Relaxed structures: TiTaCo3Al3

Hydrostatic pressure was applied to TiTaCo3Al3. The atoms and the lattice relaxed at each pressure.

TiTaCo3Al3 (Pmm2), unstable to distortion according to a learned potential, relaxed in PBEsol (VASP):
{"group": "Pmm2", "cell": {"a": 3.617, "b": 3.796, "c": 7.719}, "sites": [["Al", "1b", 0, 0.5, 0.2514], ["Al", "1c", 0.5, 0, 0.2557], ["Al", "1c", 0.5, 0, 0.7392], ["Co", "1a", 0, 0, 0.4871], ["Co", "1b", 0, 0.5, 0.7466], ["Co", "1d", 0.5, 0.5, 0.0175], ["Ta", "1a", 0, 0, 0.9873], ["Ti", "1d", 0.5, 0.5, 0.5152]]}

TiTaCo3Al3 (Pmm2), unstable to distortion according to a learned potential, relaxed in r2SCAN (VASP):
{"group": "Pmm2", "cell": {"a": 3.623, "b": 3.806, "c": 7.768}, "sites": [["Al", "1b", 0, 0.5, 0.2509], ["Al", "1c", 0.5, 0, 0.2554], ["Al", "1c", 0.5, 0, 0.7391], ["Co", "1a", 0, 0, 0.4862], ["Co", "1b", 0, 0.5, 0.7468], ["Co", "1d", 0.5, 0.5, 0.0192], ["Ta", "1a", 0, 0, 0.9875], ["Ti", "1d", 0.5, 0.5, 0.5149]]}

TiTaCo3Al3 (Pmm2), at 1.5 GPa, relaxed in PBEsol (VASP):
{"group": "Pmm2", "cell": {"a": 3.607, "b": 3.788, "c": 7.691}, "sites": [["Al", "1b", 0, 0.5, 0.2516], ["Al", "1c", 0.5, 0, 0.2559], ["Al", "1c", 0.5, 0, 0.7391], ["Co", "1a", 0, 0, 0.4872], ["Co", "1b", 0, 0.5, 0.7464], ["Co", "1d", 0.5, 0.5, 0.0173], ["Ta", "1a", 0, 0, 0.9874], ["Ti", "1d", 0.5, 0.5, 0.5152]]}

TiTaCo3Al3 (Pmm2), at 3 GPa, relaxed in PBEsol (VASP):
{"group": "Pmm2", "cell": {"a": 3.599, "b": 3.779, "c": 7.663}, "sites": [["Al", "1b", 0, 0.5, 0.2517], ["Al", "1c", 0.5, 0, 0.256], ["Al", "1c", 0.5, 0, 0.739], ["Co", "1a", 0, 0, 0.4872], ["Co", "1b", 0, 0.5, 0.7463], ["Co", "1d", 0.5, 0.5, 0.0171], ["Ta", "1a", 0, 0, 0.9875], ["Ti", "1d", 0.5, 0.5, 0.5151]]}

TiTaCo3Al3 (Pmm2), at 4.5 GPa, relaxed in PBEsol (VASP):
{"group": "Pmm2", "cell": {"a": 3.592, "b": 3.77, "c": 7.635}, "sites": [["Al", "1b", 0, 0.5, 0.2519], ["Al", "1c", 0.5, 0, 0.2561], ["Al", "1c", 0.5, 0, 0.739], ["Co", "1a", 0, 0, 0.4872], ["Co", "1b", 0, 0.5, 0.7462], ["Co", "1d", 0.5, 0.5, 0.0169], ["Ta", "1a", 0, 0, 0.9875], ["Ti", "1d", 0.5, 0.5, 0.5151]]}

TiTaCo3Al3 (Pmm2), at 6 GPa, relaxed in PBEsol (VASP):
{"group": "Pmm2", "cell": {"a": 3.585, "b": 3.762, "c": 7.607}, "sites": [["Al", "1b", 0, 0.5, 0.2521], ["Al", "1c", 0.5, 0, 0.2562], ["Al", "1c", 0.5, 0, 0.739], ["Co", "1a", 0, 0, 0.4872], ["Co", "1b", 0, 0.5, 0.7461], ["Co", "1d", 0.5, 0.5, 0.0168], ["Ta", "1a", 0, 0, 0.9876], ["Ti", "1d", 0.5, 0.5, 0.5151]]}

TiTaCo3Al3 (Pmm2), at 6 GPa, relaxed in r2SCAN (VASP):
{"group": "Pmm2", "cell": {"a": 3.594, "b": 3.771, "c": 7.652}, "sites": [["Al", "1b", 0, 0.5, 0.2516], ["Al", "1c", 0.5, 0, 0.2559], ["Al", "1c", 0.5, 0, 0.7391], ["Co", "1a", 0, 0, 0.4863], ["Co", "1b", 0, 0.5, 0.7464], ["Co", "1d", 0.5, 0.5, 0.0183], ["Ta", "1a", 0, 0, 0.9876], ["Ti", "1d", 0.5, 0.5, 0.5149]]}
